Relaxed structures: InGaO3

In InGaO3, one In atom in 8 was replaced by Zn, Mo or Sn. All runs used one cell of 40 atoms, in which the atoms and the lattice relaxed.

Zn substituting for In in InGaO3 (R32), 1 in 8, spin-polarized, relaxed in PBEsol (VASP):
{"group": "R3", "cell": {"a": 10.52, "c": 13.88}, "sites": [["Ga", "3a", 0, 0, 0.3947], ["Ga", "3a", 0, 0, 0.6061], ["Ga", "9b", 0.1667, 0.8315, 0.9388], ["Ga", "9b", 0.1683, 0.8304, 0.7279], ["In", "3a", 0, 0, 0.8983], ["In", "9b", 0.0033, 0.5004, 0.89], ["In", "9b", 0.1669, 0.3347, 0.4405], ["O", "9b", 0.0006, 0.3386, 0.9996], ["O", "9b", 0.0008, 0.6399, 0.5004], ["O", "9b", 0.0028, 0.8395, 0.0009], ["O", "9b", 0.0058, 0.834, 0.3335], ["O", "9b", 0.0291, 0.1957, 0.8344], ["O", "9b", 0.1396, 0.0003, 0.5], ["O", "9b", 0.1652, 0.6708, 0.3332], ["O", "9b", 0.1741, 0.4785, 0.831], ["Zn", "3a", 0, 0, 0.1101]]}

Mo substituting for In in InGaO3 (R32), 1 in 8, spin-polarized, relaxed in PBEsol (VASP):
{"group": "R3", "cell": {"a": 10.56, "c": 13.879}, "sites": [["Ga", "3a", 0, 0, 0.3942], ["Ga", "3a", 0, 0, 0.6055], ["Ga", "9b", 0.0006, 0.5002, 0.395], ["Ga", "9b", 0.1667, 0.8322, 0.9395], ["In", "3a", 0, 0, 0.8898], ["In", "9b", 0.0011, 0.5009, 0.108], ["In", "9b", 0.0031, 0.501, 0.8908], ["Mo", "3a", 0, 0, 0.0979], ["O", "9b", 0.001, 0.3392, 0.9998], ["O", "9b", 0.0015, 0.8395, 0.0026], ["O", "9b", 0.0017, 0.639, 0.5018], ["O", "9b", 0.0051, 0.8333, 0.3339], ["O", "9b", 0.0277, 0.1967, 0.8348], ["O", "9b", 0.1398, 0.0014, 0.5002], ["O", "9b", 0.1666, 0.6717, 0.3341], ["O", "9b", 0.1748, 0.4813, 0.8304]]}
